Relaxed structures: Mo

The amount of Sr in Mo was varied, by putting it in place of one Mo atom in cells of 54, 32 and 16 atoms. In each cell the atoms and the lattice relaxed.

Sr substituting for Mo in Mo (Im-3m), 1.85% Sr, relaxed in r2SCAN (our DFT code):
{"group": "Pm-3m", "cell": {"a": 9.49}, "sites": [["Mo", "1b", 0.5, 0.5, 0.5], ["Mo", "6e", 0, 0, 0.3383], ["Mo", "6f", 0.1652, 0.5, 0.5], ["Mo", "8g", 0.1727, 0.1727, 0.1727], ["Mo", "8g", 0.3332, 0.3332, 0.3332], ["Mo", "12i", 0, 0.3341, 0.3341], ["Mo", "12j", 0.1671, 0.1671, 0.5], ["Sr", "1a", 0, 0, 0]]}

Sr substituting for Mo in Mo (Im-3m), 1.85% Sr, relaxed in PBEsol (our DFT code):
{"group": "Pm-3m", "cell": {"a": 9.424}, "sites": [["Mo", "1b", 0.5, 0.5, 0.5], ["Mo", "6e", 0, 0, 0.3384], ["Mo", "6f", 0.1653, 0.5, 0.5], ["Mo", "8g", 0.1721, 0.1721, 0.1721], ["Mo", "8g", 0.3333, 0.3333, 0.3333], ["Mo", "12i", 0, 0.334, 0.334], ["Mo", "12j", 0.1672, 0.1672, 0.5], ["Sr", "1a", 0, 0, 0]]}

Sr substituting for Mo in Mo (Im-3m), 1.85% Sr, relaxed in HSE06 (our DFT code):
{"group": "Pm-3m", "cell": {"a": 9.44}, "sites": [["Mo", "1b", 0.5, 0.5, 0.5], ["Mo", "6e", 0, 0, 0.3382], ["Mo", "6f", 0.1652, 0.5, 0.5], ["Mo", "8g", 0.1726, 0.1726, 0.1726], ["Mo", "8g", 0.3331, 0.3331, 0.3331], ["Mo", "12i", 0, 0.3341, 0.3341], ["Mo", "12j", 0.167, 0.167, 0.5], ["Sr", "1a", 0, 0, 0]]}

Sr substituting for Mo in Mo (Im-3m), 1.85% Sr, relaxed in HISS (our DFT code):
{"group": "Pm-3m", "cell": {"a": 9.421}, "sites": [["Mo", "1b", 0.5, 0.5, 0.5], ["Mo", "6e", 0, 0, 0.3382], ["Mo", "6f", 0.1651, 0.5, 0.5], ["Mo", "8g", 0.1727, 0.1727, 0.1727], ["Mo", "8g", 0.3331, 0.3331, 0.3331], ["Mo", "12i", 0, 0.3341, 0.3341], ["Mo", "12j", 0.167, 0.167, 0.5], ["Sr", "1a", 0, 0, 0]]}

Sr substituting for Mo in Mo (Im-3m), 3.12% Sr, relaxed in r2SCAN (our DFT code):
{"group": "Fm-3m", "cell": {"a": 12.685}, "sites": [["Mo", "4b", 0, 0, 0.5], ["Mo", "8c", 0.25, 0.25, 0.25], ["Mo", "24d", 0, 0.25, 0.25], ["Mo", "24e", 0, 0, 0.254], ["Mo", "32f", 0.1237, 0.1237, 0.3763], ["Mo", "32f", 0.1297, 0.1297, 0.1297], ["Sr", "4a", 0, 0, 0]]}

Sr substituting for Mo in Mo (Im-3m), 3.12% Sr, relaxed in PBEsol (our DFT code):
{"group": "Fm-3m", "cell": {"a": 12.594}, "sites": [["Mo", "4b", 0, 0, 0.5], ["Mo", "8c", 0.25, 0.25, 0.25], ["Mo", "24d", 0, 0.25, 0.25], ["Mo", "24e", 0, 0, 0.2539], ["Mo", "32f", 0.124, 0.124, 0.376], ["Mo", "32f", 0.1292, 0.1292, 0.1292], ["Sr", "4a", 0, 0, 0]]}

Sr substituting for Mo in Mo (Im-3m), 3.12% Sr, relaxed in HSE06 (our DFT code):
{"group": "Fm-3m", "cell": {"a": 12.62}, "sites": [["Mo", "4b", 0, 0, 0.5], ["Mo", "8c", 0.25, 0.25, 0.25], ["Mo", "24d", 0, 0.25, 0.25], ["Mo", "24e", 0, 0, 0.2541], ["Mo", "32f", 0.1237, 0.1237, 0.3763], ["Mo", "32f", 0.1298, 0.1298, 0.1298], ["Sr", "4a", 0, 0, 0]]}

Sr substituting for Mo in Mo (Im-3m), 3.12% Sr, relaxed in HISS (our DFT code):
{"group": "Fm-3m", "cell": {"a": 12.598}, "sites": [["Mo", "4b", 0, 0, 0.5], ["Mo", "8c", 0.25, 0.25, 0.25], ["Mo", "24d", 0, 0.25, 0.25], ["Mo", "24e", 0, 0, 0.2541], ["Mo", "32f", 0.1236, 0.1236, 0.3764], ["Mo", "32f", 0.1299, 0.1299, 0.1299], ["Sr", "4a", 0, 0, 0]]}

Sr substituting for Mo in Mo (Im-3m), 6.25% Sr, relaxed in r2SCAN (our DFT code):
{"group": "Pm-3m", "cell": {"a": 6.373}, "sites": [["Mo", "1b", 0.5, 0.5, 0.5], ["Mo", "3c", 0, 0.5, 0.5], ["Mo", "3d", 0, 0, 0.5], ["Mo", "8g", 0.2561, 0.2561, 0.2561], ["Sr", "1a", 0, 0, 0]]}

Sr substituting for Mo in Mo (Im-3m), 6.25% Sr, relaxed in PBEsol (our DFT code):
{"group": "Pm-3m", "cell": {"a": 6.324}, "sites": [["Mo", "1b", 0.5, 0.5, 0.5], ["Mo", "3c", 0, 0.5, 0.5], ["Mo", "3d", 0, 0, 0.5], ["Mo", "8g", 0.2554, 0.2554, 0.2554], ["Sr", "1a", 0, 0, 0]]}

Sr substituting for Mo in Mo (Im-3m), 6.25% Sr, relaxed in LDA (GPAW):
{"group": "Pm-3m", "cell": {"a": 6.278}, "sites": [["Mo", "1b", 0.5, 0.5, 0.5], ["Mo", "3c", 0, 0.5, 0.5], ["Mo", "3d", 0, 0, 0.5], ["Mo", "8g", 0.2554, 0.2554, 0.2554], ["Sr", "1a", 0, 0, 0]]}

Sr substituting for Mo in Mo (Im-3m), 6.25% Sr, relaxed in r2SCAN+rVV10 (VASP):
{"group": "Pm-3m", "cell": {"a": 6.369}, "sites": [["Mo", "1b", 0.5, 0.5, 0.5], ["Mo", "3c", 0, 0.5, 0.5], ["Mo", "3d", 0, 0, 0.5], ["Mo", "8g", 0.256, 0.256, 0.256], ["Sr", "1a", 0, 0, 0]]}

Sr substituting for Mo in Mo (Im-3m), 6.25% Sr, relaxed in HSE06 (our DFT code):
{"group": "Pm-3m", "cell": {"a": 6.339}, "sites": [["Mo", "1b", 0.5, 0.5, 0.5], ["Mo", "3c", 0, 0.5, 0.5], ["Mo", "3d", 0, 0, 0.5], ["Mo", "8g", 0.256, 0.256, 0.256], ["Sr", "1a", 0, 0, 0]]}

Sr substituting for Mo in Mo (Im-3m), 6.25% Sr, relaxed in HISS (our DFT code):
{"group": "Pm-3m", "cell": {"a": 6.328}, "sites": [["Mo", "1b", 0.5, 0.5, 0.5], ["Mo", "3c", 0, 0.5, 0.5], ["Mo", "3d", 0, 0, 0.5], ["Mo", "8g", 0.2561, 0.2561, 0.2561], ["Sr", "1a", 0, 0, 0]]}

Sr substituting for Mo in Mo (Im-3m), 6.25% Sr, relaxed in vdW-DF-cx (SIESTA):
{"group": "Pm-3m", "cell": {"a": 6.35}, "sites": [["Mo", "1b", 0.5, 0.5, 0.5], ["Mo", "3c", 0, 0.5, 0.5], ["Mo", "3d", 0, 0, 0.5], ["Mo", "8g", 0.2557, 0.2557, 0.2557], ["Sr", "1a", 0, 0, 0]]}
